Relaxed structures: Cr3Ge

The amount of Pd in Cr3Ge was varied, by putting it in place of one Ge atom in cells of 32 and 16 atoms. In each cell the atoms and the lattice relaxed.

Pd substituting for Ge in Cr3Ge (Pm-3n), 12.5% Pd, relaxed in r2SCAN (our DFT code):
{"group": "Im-3", "cell": {"a": 9.113}, "sites": [["Cr", "24g", 0, 0.1281, 0.2521], ["Cr", "24g", 0, 0.3736, 0.2502], ["Ge", "6b", 0, 0, 0.5], ["Ge", "8c", 0.25, 0.25, 0.25], ["Pd", "2a", 0, 0, 0]]}

Pd substituting for Ge in Cr3Ge (Pm-3n), 12.5% Pd, relaxed in PBEsol (our DFT code):
{"group": "Im-3", "cell": {"a": 9.076}, "sites": [["Cr", "24g", 0, 0.1277, 0.2519], ["Cr", "24g", 0, 0.3738, 0.25], ["Ge", "6b", 0, 0, 0.5], ["Ge", "8c", 0.25, 0.25, 0.25], ["Pd", "2a", 0, 0, 0]]}

Pd substituting for Ge in Cr3Ge (Pm-3n), 12.5% Pd, relaxed in LAK (VASP):
{"group": "Im-3", "cell": {"a": 9.218}, "sites": [["Cr", "24g", 0, 0.1289, 0.2523], ["Cr", "24g", 0, 0.3731, 0.2505], ["Ge", "6b", 0, 0, 0.5], ["Ge", "8c", 0.25, 0.25, 0.25], ["Pd", "2a", 0, 0, 0]]}

Pd substituting for Ge in Cr3Ge (Pm-3n), 12.5% Pd, relaxed in HSE06 (our DFT code):
{"group": "Im-3", "cell": {"a": 9.05}, "sites": [["Cr", "24g", 0, 0.1304, 0.252], ["Cr", "24g", 0, 0.3729, 0.2515], ["Ge", "6b", 0, 0, 0.5], ["Ge", "8c", 0.25, 0.25, 0.25], ["Pd", "2a", 0, 0, 0]]}

Pd substituting for Ge in Cr3Ge (Pm-3n), 25% Pd, relaxed in r2SCAN (our DFT code):
{"group": "Fm-3", "cell": {"a": 9.138}, "sites": [["Cr", "48h", 0, 0.131, 0.2515], ["Ge", "4b", 0, 0, 0.5], ["Ge", "8c", 0.25, 0.25, 0.25], ["Pd", "4a", 0, 0, 0]]}

Pd substituting for Ge in Cr3Ge (Pm-3n), 25% Pd, relaxed in PBEsol (our DFT code):
{"group": "Fm-3", "cell": {"a": 9.099}, "sites": [["Cr", "48h", 0, 0.1301, 0.2512], ["Ge", "4b", 0, 0, 0.5], ["Ge", "8c", 0.25, 0.25, 0.25], ["Pd", "4a", 0, 0, 0]]}

Pd substituting for Ge in Cr3Ge (Pm-3n), 25% Pd, relaxed in LDA (GPAW):
{"group": "Fm-3", "cell": {"a": 9.022}, "sites": [["Cr", "48h", 0, 0.13, 0.251], ["Ge", "4b", 0, 0, 0.5], ["Ge", "8c", 0.25, 0.25, 0.25], ["Pd", "4a", 0, 0, 0]]}

Pd substituting for Ge in Cr3Ge (Pm-3n), 25% Pd, relaxed in LAK (VASP):
{"group": "Fm-3", "cell": {"a": 9.248}, "sites": [["Cr", "48h", 0, 0.1323, 0.2519], ["Ge", "4b", 0, 0, 0.5], ["Ge", "8c", 0.25, 0.25, 0.25], ["Pd", "4a", 0, 0, 0]]}

Pd substituting for Ge in Cr3Ge (Pm-3n), 25% Pd, relaxed in HSE06 (our DFT code):
{"group": "Fm-3", "cell": {"a": 9.082}, "sites": [["Cr", "48h", 0, 0.1332, 0.2519], ["Ge", "4b", 0, 0, 0.5], ["Ge", "8c", 0.25, 0.25, 0.25], ["Pd", "4a", 0, 0, 0]]}
